Relaxed structures: La2ZnTiO6

Films of La2ZnTiO6 with (010) faces were cut to different thicknesses. Each has the bulk's composition, and bare surfaces. The in-plane lattice was held at the bulk's, and all atoms relaxed.

The (010) surface of La2ZnTiO6 (P21/c), 5.6 Å film, relaxed in HSE06:
20
Lattice="5.5552 -0.0001 0 -0.0061 7.8799 0 0 0 18.2532" pbc="T T F"
O 4.036 3.824 6.74
O 3.759 0.15 6.809
La 3.005 5.943 7.283
O 0.408 2.026 7.72
La 2.776 1.989 7.791
Zn 5.358 0.111 7.963
Ti 5.408 3.829 7.954
O 5.153 5.829 8.055
O 1.688 4.249 8.403
O 1.713 7.51 8.749
O 4.493 3.57 9.504
O 4.468 0.309 9.85
O 2.379 1.889 10.198
Zn 2.577 4.051 10.291
Ti 2.627 7.769 10.299
La -0.005 5.929 10.462
O 3.183 5.966 10.533
La 0.23 2.003 10.97
O 0.978 4.09 11.444
O 1.255 7.764 11.513

The (010) surface of La2ZnTiO6 (P21/c), 5.6 Å film, relaxed in PBEsol:
20
Lattice="5.5294 0 0 -0.0059 7.8361 0 0 0 18.2532" pbc="T T F"
O 3.984 3.801 6.748
O 3.733 0.152 6.806
La 2.975 5.911 7.305
O 0.412 2.004 7.724
La 2.781 1.975 7.827
Zn 5.333 0.101 7.944
Ti 5.385 3.808 7.944
O 5.156 5.806 8.017
O 1.688 4.226 8.442
O 1.702 7.478 8.75
O 4.47 3.56 9.503
O 4.456 0.308 9.811
O 2.395 1.888 10.237
Zn 2.566 4.019 10.31
Ti 2.617 7.726 10.309
La 0.013 5.893 10.426
O 3.174 5.922 10.529
La 0.213 1.993 10.948
O 0.965 4.07 11.447
O 1.217 7.719 11.505

The (010) surface of La2ZnTiO6 (P21/c), 5.6 Å film, relaxed in r2SCAN:
20
Lattice="5.565 -0.0008 0 -0.0071 7.8847 0 0 0 18.2532" pbc="T T F"
O 4.027 3.823 6.733
O 3.769 0.148 6.805
La 2.994 5.947 7.291
O 0.399 2.018 7.735
La 2.795 1.983 7.805
Zn 5.373 0.099 7.95
Ti 5.418 3.833 7.943
O 5.186 5.843 8.017
O 1.69 4.247 8.435
O 1.707 7.535 8.752
O 4.493 3.593 9.501
O 4.476 0.305 9.818
O 2.408 1.901 10.237
Zn 2.587 4.041 10.304
Ti 2.632 7.775 10.31
La 0.009 5.926 10.448
O 3.178 5.96 10.518
La 0.215 2.005 10.962
O 0.983 4.091 11.448
O 1.241 7.766 11.52

The (010) surface of La2ZnTiO6 (P21/c), 5.6 Å film, relaxed in r2SCAN+rVV10:
20
Lattice="5.5565 -0.0016 0 -0.0082 7.8623 0 0 0 18.2532" pbc="T T F"
O 4.008 3.809 6.738
O 3.755 0.146 6.804
La 2.979 5.93 7.309
O 0.402 2.01 7.739
La 2.8 1.975 7.823
Zn 5.367 0.093 7.935
Ti 5.411 3.823 7.934
O 5.195 5.829 7.992
O 1.684 4.234 8.461
O 1.702 7.521 8.762
O 4.484 3.589 9.491
O 4.467 0.302 9.792
O 2.421 1.899 10.261
Zn 2.585 4.025 10.319
Ti 2.628 7.755 10.319
La 0.017 5.907 10.43
O 3.176 5.941 10.514
La 0.205 1.999 10.944
O 0.972 4.078 11.449
O 1.226 7.741 11.515

The (010) surface of La2ZnTiO6 (P21/c), 8.4 Å film, relaxed in HSE06:
30
Lattice="5.5552 -0.0001 0 -0.0061 7.8799 0 0 0 21.0626" pbc="T T F"
O 3.57 0.147 6.739
O 3.842 3.816 6.813
O 0.398 2.061 7.495
La 2.874 5.984 7.458
Zn 5.313 0.146 7.672
Ti 5.361 3.823 7.83
O 5.237 5.854 7.769
La 2.714 1.943 7.887
O 1.561 4.258 8.666
O 1.665 7.577 8.906
O 4.497 3.589 9.411
O 4.363 0.322 9.477
La 0.091 5.984 10.159
Ti 2.778 0 10.531
O 2.329 1.909 10.47
Zn 2.775 3.94 10.531
O 3.22 5.971 10.593
La 5.458 1.896 10.904
O 1.186 7.558 11.586
O 1.053 4.291 11.652
O 3.884 0.303 12.157
O 3.988 3.622 12.396
Ti 0.188 4.057 13.233
La 2.836 5.936 13.176
O 0.312 2.026 13.293
Zn 0.236 7.734 13.39
La 2.675 1.895 13.605
O 5.151 5.819 13.568
O 1.707 4.063 14.249
O 1.979 7.733 14.324

The (010) surface of La2ZnTiO6 (P21/c), 8.4 Å film, relaxed in PBEsol:
30
Lattice="5.5294 0 0 -0.0059 7.8361 0 0 0 21.0626" pbc="T T F"
O 3.572 0.144 6.772
O 3.805 3.812 6.833
O 0.413 2.047 7.482
La 2.868 5.956 7.528
Zn 5.322 0.141 7.686
Ti 5.352 3.805 7.827
O 5.26 5.823 7.777
La 2.723 1.939 7.911
O 1.571 4.216 8.714
O 1.634 7.574 8.906
O 4.478 3.562 9.414
O 4.344 0.333 9.471
La 0.086 5.942 10.17
Ti 2.765 0 10.531
O 2.328 1.907 10.532
Zn 2.762 3.918 10.531
O 3.196 5.929 10.531
La 5.437 1.894 10.893
O 1.046 4.274 11.649
O 1.179 7.503 11.592
O 3.889 0.263 12.156
O 3.952 3.621 12.349
Ti 0.172 4.032 13.236
La 2.8 5.897 13.151
O 0.263 2.013 13.285
Zn 0.201 7.696 13.377
La 2.655 1.88 13.534
O 5.11 5.789 13.581
O 1.719 4.025 14.23
O 1.952 7.693 14.29

The (010) surface of La2ZnTiO6 (P21/c), 8.4 Å film, relaxed in r2SCAN:
30
Lattice="5.565 -0.0008 0 -0.0071 7.8847 0 0 0 21.0626" pbc="T T F"
O 3.602 0.136 6.751
O 3.845 3.833 6.807
O 0.394 2.055 7.497
La 2.88 5.99 7.501
Zn 5.351 0.132 7.683
Ti 5.381 3.829 7.822
O 5.288 5.86 7.772
La 2.736 1.946 7.879
O 1.574 4.231 8.698
O 1.641 7.626 8.904
O 4.496 3.599 9.407
O 4.365 0.325 9.463
La 0.079 5.98 10.183
Ti 2.782 0 10.531
O 2.358 1.918 10.526
Zn 2.779 3.942 10.531
O 3.2 5.966 10.536
La 5.479 1.904 10.879
O 1.193 7.559 11.599
O 1.062 4.285 11.655
O 3.917 0.258 12.159
O 3.984 3.653 12.364
Ti 0.177 4.055 13.24
La 2.822 5.938 13.184
O 0.27 2.024 13.29
Zn 0.207 7.751 13.379
La 2.678 1.894 13.562
O 5.164 5.829 13.566
O 1.713 4.051 14.256
O 1.955 7.748 14.312

The (010) surface of La2ZnTiO6 (P21/c), 8.4 Å film, relaxed in r2SCAN+rVV10:
30
Lattice="5.5565 -0.0016 0 -0.0082 7.8623 0 0 0 21.0626" pbc="T T F"
O 3.588 0.128 6.764
O 3.829 3.831 6.82
O 0.388 2.049 7.498
La 2.87 5.974 7.551
Zn 5.346 0.127 7.683
Ti 5.373 3.821 7.824
O 5.303 5.845 7.782
La 2.734 1.941 7.887
O 1.567 4.2 8.725
O 1.62 7.629 8.92
O 4.484 3.588 9.407
O 4.35 0.33 9.455
La 0.071 5.961 10.201
Ti 2.778 -0.001 10.531
Zn 2.774 3.93 10.531
O 3.185 5.947 10.498
O 2.363 1.914 10.565
La 5.477 1.9 10.862
O 1.198 7.531 11.608
O 1.064 4.272 11.656
O 3.929 0.231 12.143
O 3.981 3.661 12.337
Ti 0.175 4.04 13.239
La 2.814 5.92 13.176
O 0.245 2.016 13.281
Zn 0.203 7.734 13.38
La 2.679 1.887 13.512
O 5.16 5.811 13.565
O 1.719 4.03 14.243
O 1.96 7.733 14.298

The (010) surface of La2ZnTiO6 (P21/c), 11.2 Å film, relaxed in HSE06:
40
Lattice="5.5552 -0.0001 0 -0.0061 7.8799 0 0 0 23.8721" pbc="T T F"
O 3.642 0.122 6.746
O 3.893 3.82 6.789
O 0.449 2.057 7.472
La 2.935 5.972 7.485
Zn 5.378 0.131 7.713
La 2.771 1.939 7.823
Ti 5.407 3.82 7.821
O 5.282 5.833 7.808
O 1.611 4.236 8.664
O 1.685 7.572 8.901
O 4.531 3.564 9.385
O 4.404 0.33 9.496
La 0.11 5.945 10.224
O 2.335 1.896 10.375
Zn 2.733 3.92 10.446
Ti 2.779 0.039 10.487
O 3.241 5.968 10.545
La 5.535 1.928 10.895
O 1.237 7.546 11.629
O 1.096 4.28 11.714
O 3.877 0.34 12.158
O 4.018 3.606 12.243
La 2.754 5.868 12.977
O 0.466 2.028 13.327
Ti -0.002 3.979 13.385
Zn 5.507 7.86 13.426
O 5.11 5.835 13.497
La 2.891 2.005 13.648
O 1.623 4.27 14.376
O 1.75 7.504 14.487
O 4.465 3.632 14.972
O 4.392 0.296 15.208
La 5.545 5.879 16.049
O 2.507 1.893 16.064
Ti 2.626 7.76 16.051
Zn 2.597 4.071 16.159
La 0.16 2.032 16.387
O 3.224 5.997 16.4
O 0.862 4.062 17.126
O 1.112 7.76 17.083

The (010) surface of La2ZnTiO6 (P21/c), 11.2 Å film, relaxed in PBEsol:
40
Lattice="5.5294 0 0 -0.0059 7.8361 0 0 0 23.8721" pbc="T T F"
O 3.632 0.124 6.776
O 3.849 3.808 6.813
O 0.449 2.036 7.483
La 2.914 5.942 7.531
Zn 5.369 0.122 7.729
Ti 5.386 3.8 7.828
O 5.28 5.806 7.817
La 2.767 1.931 7.86
O 1.612 4.209 8.697
O 1.659 7.543 8.907
O 4.509 3.547 9.405
O 4.388 0.327 9.503
La 0.109 5.905 10.23
O 2.325 1.897 10.399
Ti 2.765 0.039 10.502
Zn 2.724 3.899 10.458
O 3.217 5.925 10.535
La 5.51 1.916 10.895
O 1.216 7.501 11.643
O 1.089 4.249 11.711
O 3.856 0.331 12.161
O 3.984 3.583 12.23
La 2.742 5.835 12.977
O 0.456 2.007 13.337
Ti -0.003 3.957 13.37
Zn 5.486 7.817 13.414
O 5.087 5.815 13.473
La 2.877 1.987 13.642
O 1.62 4.245 14.369
O 1.741 7.465 14.468
O 4.427 3.625 14.965
O 4.38 0.29 15.175
La -0.001 5.849 16.012
Ti 2.618 7.718 16.044
O 2.519 1.888 16.055
Zn 2.601 4.04 16.143
La 0.153 2.024 16.341
O 3.211 5.954 16.389
O 0.864 4.042 17.096
O 1.082 7.726 17.059

The (010) surface of La2ZnTiO6 (P21/c), 11.2 Å film, relaxed in r2SCAN:
40
Lattice="5.565 -0.0008 0 -0.0071 7.8847 0 0 0 23.8721" pbc="T T F"
O 3.664 0.117 6.753
O 3.892 3.831 6.782
O 0.434 2.047 7.491
La 2.93 5.977 7.507
Zn 5.401 0.115 7.722
La 2.784 1.94 7.823
Ti 5.419 3.827 7.817
O 5.315 5.844 7.809
O 1.618 4.221 8.683
O 1.666 7.603 8.903
O 4.527 3.583 9.388
O 4.406 0.322 9.488
La 0.101 5.942 10.247
O 2.359 1.908 10.407
Ti 2.783 0.039 10.496
Zn 2.742 3.924 10.453
O 3.222 5.963 10.531
La 5.551 1.929 10.873
O 1.231 7.56 11.647
O 1.105 4.262 11.713
O 3.891 0.319 12.159
O 4.017 3.618 12.225
La 2.765 5.872 12.999
O 0.443 2.021 13.341
Ti -0.004 3.982 13.376
Zn 5.521 7.866 13.419
O 5.138 5.85 13.465
La 2.887 2 13.625
O 1.62 4.264 14.384
O 1.741 7.526 14.484
O 4.452 3.66 14.97
O 4.404 0.278 15.189
La -0.002 5.883 16.049
O 2.536 1.902 16.063
Ti 2.633 7.769 16.055
Zn 2.615 4.058 16.15
La 0.151 2.035 16.365
O 3.213 5.989 16.381
O 0.878 4.06 17.119
O 1.106 7.774 17.09

The (010) surface of La2ZnTiO6 (P21/c), 11.2 Å film, relaxed in r2SCAN+rVV10:
40
Lattice="5.5565 -0.0016 0 -0.0082 7.8623 0 0 0 23.8721" pbc="T T F"
O 3.648 0.113 6.772
O 3.879 3.825 6.801
O 0.428 2.037 7.515
La 2.919 5.961 7.548
Zn 5.393 0.106 7.729
La 2.782 1.934 7.847
Ti 5.411 3.819 7.826
O 5.322 5.831 7.82
O 1.613 4.2 8.709
O 1.653 7.591 8.925
O 4.517 3.581 9.397
O 4.397 0.317 9.491
La 0.097 5.923 10.267
O 2.365 1.905 10.431
Ti 2.779 0.036 10.508
Zn 2.741 3.914 10.463
O 3.212 5.945 10.531
La 5.547 1.923 10.862
O 1.111 4.243 11.714
O 1.232 7.54 11.66
O 3.893 0.311 12.158
O 4.015 3.608 12.212
La 2.765 5.855 13.01
O 0.438 2.014 13.341
Ti -0.003 3.968 13.364
O 5.139 5.835 13.441
Zn 5.515 7.844 13.409
La 2.88 1.991 13.605
O 1.614 4.249 14.381
O 1.735 7.512 14.475
O 4.435 3.659 14.947
O 4.396 0.268 15.163
La -0.001 5.866 16.025
Ti 2.629 7.751 16.046
O 2.548 1.901 16.052
Zn 2.611 4.038 16.143
La 0.145 2.031 16.324
O 3.202 5.967 16.357
O 0.866 4.045 17.1
O 1.097 7.757 17.072
